Relaxed structures: CrTe2

In a sheet of CrTe2, every Cr atom was replaced by Si, V or Pt. Each began in the structure of CrTe2, and the atoms and the in-plane lattice relaxed within its symmetry.

A sheet of CrTe2, spin-polarized, relaxed in PBEsol (ABINIT):
3
Lattice="3.633 0 0 -1.8165 3.1463 0 0 0 16.1054" pbc="T T F"
Te 0 2.098 6.399
Cr 0 0 8.053
Te 1.816 1.049 9.707

A sheet of SiTe2, relaxed in PBEsol (ABINIT):
3
Lattice="3.7455 0 0 -1.8728 3.2437 0 0 0 15.9826" pbc="T T F"
Te 0 2.162 6.373
Si 0 0 7.991
Te 1.873 1.081 9.609

A sheet of VTe2, spin-polarized, relaxed in PBEsol (ABINIT) (doubtful):
3
Lattice="3.5247 0 0 -1.7623 3.0525 0 0 0 16.3693" pbc="T T F"
Te 0 2.035 6.448
V 0 0 8.185
Te 1.762 1.017 9.921

A sheet of VTe2, held on the lattice of CrTe2, spin-polarized, relaxed in PBEsol (ABINIT):
3
Lattice="3.6312 0 0 -1.8156 3.1447 0 0 0 16.1054" pbc="T T F"
Te 0 2.096 6.361
V 0 0 8.053
Te 1.816 1.048 9.744
